Relaxed structures: WMo2Te6

One point defect at a time was put into WMo2Te6: Te vacancy (site 1 of 3); Te vacancy (site 2 of 3). The perfect cell has 36 atoms. Its lattice was held, and the atoms relaxed.

A neutral Te vacancy (site 1 of 3) in WMo2Te6 (P-6m2), 36-atom cell, relaxed in r2SCAN+rVV10 (VASP):
{"group": "P3m1", "cell": {"a": 7.09, "c": 22.075}, "sites": [["Mo", "1a", 0, 0, 0.3217], ["Mo", "1a", 0, 0, 0.6776], ["Mo", "3d", 0.0151, 0.5076, 0.3219], ["Mo", "3d", 0.5, 0.0001, 0.6776], ["Te", "1a", 0, 0, 0.0825], ["Te", "1a", 0, 0, 0.9194], ["Te", "1b", "1/3", "2/3", 0.4053], ["Te", "1b", "1/3", "2/3", 0.5963], ["Te", "1b", "1/3", "2/3", 0.7591], ["Te", "3d", 0.0008, 0.5004, 0.0825], ["Te", "3d", 0.3325, 0.1663, 0.2407], ["Te", "3d", 0.3333, 0.1666, 0.759], ["Te", "3d", 0.3333, 0.1667, 0.5962], ["Te", "3d", 0.3403, 0.1702, 0.4016], ["Te", "3d", 0.5002, 0.0004, 0.9192], ["W", "1b", "1/3", "2/3", 0.0006], ["W", "3d", 0.3335, 0.1668, 0.001]]}

A neutral Te vacancy (site 1 of 3) in WMo2Te6 (P-6m2), 36-atom cell, relaxed in rev-vdW-DF2 (VASP):
{"group": "P3m1", "cell": {"a": 7.066, "c": 21.884}, "sites": [["Mo", "1a", 0, 0, 0.3212], ["Mo", "1a", 0, 0, 0.6781], ["Mo", "3d", 0.0173, 0.5087, 0.3214], ["Mo", "3d", 0.5, 0.0001, 0.6781], ["Te", "1a", 0, 0, 0.0839], ["Te", "1a", 0, 0, 0.9174], ["Te", "1b", "1/3", "2/3", 0.4073], ["Te", "1b", "1/3", "2/3", 0.5953], ["Te", "1b", "1/3", "2/3", 0.7612], ["Te", "3d", 0.001, 0.5005, 0.0839], ["Te", "3d", 0.3328, 0.1664, 0.2389], ["Te", "3d", 0.3333, 0.1666, 0.7611], ["Te", "3d", 0.3333, 0.1667, 0.5951], ["Te", "3d", 0.3403, 0.1701, 0.4024], ["Te", "3d", 0.5002, 0.0004, 0.9171], ["W", "1b", "1/3", "2/3", 0.0002], ["W", "3d", 0.3336, 0.1668, 0.0007]]}

A neutral Te vacancy (site 2 of 3) in WMo2Te6 (P-6m2), 36-atom cell, relaxed in r2SCAN+rVV10 (VASP):
{"group": "P3m1", "cell": {"a": 7.09, "c": 22.075}, "sites": [["Mo", "1a", 0, 0, 0.3248], ["Mo", "1a", 0, 0, 0.6754], ["Mo", "3d", 0.0006, 0.5003, 0.6753], ["Mo", "3d", 0.0144, 0.5072, 0.3247], ["Te", "1a", 0, 0, 0.0815], ["Te", "1a", 0, 0, 0.9182], ["Te", "1b", "1/3", "2/3", 0.2415], ["Te", "1b", "1/3", "2/3", 0.5933], ["Te", "1b", "1/3", "2/3", 0.7568], ["Te", "3d", 0, 0.5, 0.9182], ["Te", "3d", 0.3322, 0.1661, 0.4059], ["Te", "3d", 0.3333, 0.1667, 0.5941], ["Te", "3d", 0.3335, 0.1668, 0.7568], ["Te", "3d", 0.3402, 0.1701, 0.2449], ["Te", "3d", 0.5, 0.0001, 0.0815], ["W", "1b", "1/3", "2/3", 0.9999], ["W", "3d", 0.3333, 0.1667, 0.9998]]}

A neutral Te vacancy (site 2 of 3) in WMo2Te6 (P-6m2), 36-atom cell, relaxed in rev-vdW-DF2 (VASP):
{"group": "P3m1", "cell": {"a": 7.066, "c": 21.884}, "sites": [["Mo", "1a", 0, 0, 0.3242], ["Mo", "1a", 0, 0, 0.6762], ["Mo", "3d", 0.0007, 0.5004, 0.676], ["Mo", "3d", 0.0161, 0.5081, 0.3242], ["Te", "1a", 0, 0, 0.0833], ["Te", "1a", 0, 0, 0.9164], ["Te", "1b", "1/3", "2/3", 0.2386], ["Te", "1b", "1/3", "2/3", 0.5924], ["Te", "1b", "1/3", "2/3", 0.7592], ["Te", "3d", 0.0001, 0.5, 0.9164], ["Te", "3d", 0.3325, 0.1663, 0.4067], ["Te", "3d", 0.3333, 0.1667, 0.5933], ["Te", "3d", 0.3335, 0.1668, 0.7591], ["Te", "3d", 0.34, 0.17, 0.243], ["Te", "3d", 0.5001, 0.0002, 0.0832], ["W", "1b", "1/3", "2/3", 0.9998], ["W", "3d", 0.3332, 0.1666, 0.9998]]}
